Relaxed structures: Bi2GeO5

Biaxial strain was applied to Bi2GeO5 in the (100) plane. Positive strain is tensile. The atoms and the rest of the lattice relaxed, so that the only stress is the imposed one.

Bi2GeO5 (Cmc21), -2% biaxial strain in the (100) plane, relaxed in r2SCAN (VASP):
{"group": "Cmc2_1", "cell": {"a": 15.965, "b": 5.411, "c": 5.292}, "sites": [["Bi", "8b", 0.168, 0.2267, 0.0087], ["Ge", "4a", 0, 0.3112, 0.5268], ["O", "4a", 0, 0.4032, 0.201], ["O", "8b", 0.0961, 0.1723, 0.5832], ["O", "8b", 0.2477, 0.0083, 0.2756]]}

Bi2GeO5 (Cmc21), -2% biaxial strain in the (100) plane, relaxed in PBEsol (VASP):
{"group": "Cmc2_1", "cell": {"a": 15.903, "b": 5.394, "c": 5.246}, "sites": [["Bi", "8b", 0.1678, 0.2294, 0.0167], ["Ge", "4a", 0, 0.3125, 0.5218], ["O", "4a", 0, 0.3932, 0.1874], ["O", "8b", 0.0974, 0.1784, 0.5812], ["O", "8b", 0.2493, 0.0046, 0.2788]]}

Bi2GeO5 (Cmc21), -1% biaxial strain in the (100) plane, relaxed in r2SCAN (VASP):
{"group": "Cmc2_1", "cell": {"a": 15.852, "b": 5.466, "c": 5.346}, "sites": [["Bi", "8b", 0.1682, 0.2236, 0.002], ["Ge", "4a", 0, 0.3122, 0.5317], ["O", "4a", 0, 0.4091, 0.2111], ["O", "8b", 0.0961, 0.1702, 0.5855], ["O", "8b", 0.2482, 0.0104, 0.2726]]}

Bi2GeO5 (Cmc21), -1% biaxial strain in the (100) plane, relaxed in PBEsol (VASP):
{"group": "Cmc2_1", "cell": {"a": 15.776, "b": 5.449, "c": 5.299}, "sites": [["Bi", "8b", 0.168, 0.2263, 0.0107], ["Ge", "4a", 0, 0.3132, 0.5262], ["O", "4a", 0, 0.3988, 0.1967], ["O", "8b", 0.0975, 0.1758, 0.5838], ["O", "8b", 0.25, 0.0058, 0.2754]]}

Bi2GeO5 (Cmc21), +1% biaxial strain in the (100) plane, relaxed in r2SCAN (VASP):
{"group": "Cmc2_1", "cell": {"a": 15.612, "b": 5.577, "c": 5.454}, "sites": [["Bi", "8b", 0.1686, 0.2169, 0.991], ["Ge", "4a", 0, 0.3149, 0.538], ["O", "4a", 0, 0.4205, 0.2275], ["O", "8b", 0.0963, 0.1677, 0.5884], ["O", "8b", 0.2491, 0.0147, 0.2692]]}

Bi2GeO5 (Cmc21), +1% biaxial strain in the (100) plane, relaxed in PBEsol (VASP):
{"group": "Cmc2_1", "cell": {"a": 15.526, "b": 5.559, "c": 5.406}, "sites": [["Bi", "8b", 0.1685, 0.22, 0.9994], ["Ge", "4a", 0, 0.3153, 0.5336], ["O", "4a", 0, 0.4096, 0.2137], ["O", "8b", 0.0975, 0.1716, 0.5881], ["O", "8b", 0.2488, 0.4914, 0.7703]]}

Bi2GeO5 (Cmc21), +2% biaxial strain in the (100) plane, relaxed in r2SCAN (VASP):
{"group": "Cmc2_1", "cell": {"a": 15.502, "b": 5.632, "c": 5.508}, "sites": [["Bi", "8b", 0.1688, 0.2136, 0.985], ["Ge", "4a", 0, 0.3165, 0.5413], ["O", "4a", 0, 0.426, 0.2358], ["O", "8b", 0.0963, 0.1671, 0.5898], ["O", "8b", 0.2495, 0.0175, 0.268]]}

Bi2GeO5 (Cmc21), +2% biaxial strain in the (100) plane, relaxed in PBEsol (VASP):
{"group": "Cmc2_1", "cell": {"a": 15.407, "b": 5.614, "c": 5.46}, "sites": [["Bi", "8b", 0.1688, 0.2168, 0.9935], ["Ge", "4a", 0, 0.3166, 0.5374], ["O", "4a", 0, 0.4149, 0.2221], ["O", "8b", 0.0976, 0.17, 0.5899], ["O", "8b", 0.2482, 0.4894, 0.7682]]}

Bi2GeO5 (Cmc21), +2% biaxial strain in the (100) plane, other dimensions held, relaxed in r2SCAN (VASP):
{"group": "Cmc2_1", "cell": {"a": 15.733, "b": 5.632, "c": 5.508}, "sites": [["Bi", "8b", 0.1689, 0.2132, 0.9806], ["Ge", "4a", 0, 0.3157, 0.5445], ["O", "4a", 0, 0.4278, 0.2401], ["O", "8b", 0.0953, 0.1657, 0.5914], ["O", "8b", 0.248, 0.0209, 0.2671]]}

Bi2GeO5 (Cmc21), +2% biaxial strain in the (100) plane, other dimensions held, relaxed in PBEsol (VASP):
{"group": "Cmc2_1", "cell": {"a": 15.652, "b": 5.614, "c": 5.46}, "sites": [["Bi", "8b", 0.1691, 0.2166, 0.9893], ["Ge", "4a", 0, 0.3159, 0.5406], ["O", "4a", 0, 0.416, 0.226], ["O", "8b", 0.0964, 0.169, 0.5922], ["O", "8b", 0.2493, 0.4876, 0.7665]]}
